Relaxed structures: HfZrSi2O8

One point defect at a time was put into HfZrSi2O8: O vacancy (site 2 of 2); Si vacancy (site 2 of 2). The perfect cell has 36 atoms. Its lattice was held, and the atoms relaxed.

A neutral Si vacancy (site 2 of 2) in HfZrSi2O8 (I-4m2), 36-atom cell, spin-polarized, relaxed in PBE (VASP):
{"group": "I-4m2", "cell": {"a": 6.648, "c": 18.056}, "sites": [["Hf", "2b", 0, 0, 0.5], ["Hf", "4e", 0, 0, 0.1645], ["O", "8i", 0, 0.1831, 0.6058], ["O", "8i", 0, 0.1831, 0.9332], ["O", "8i", 0, 0.1843, 0.2732], ["O", "8i", 0, 0.3142, 0.8099], ["O", "8i", 0, 0.3148, 0.4769], ["O", "8i", 0, 0.3156, 0.1433], ["Si", "2d", 0, 0.5, 0.75], ["Si", "4e", 0, 0, 0.3332], ["Si", "4f", 0, 0.5, 0.083], ["Zr", "2c", 0, 0.5, 0.25], ["Zr", "4f", 0, 0.5, 0.5815]]}
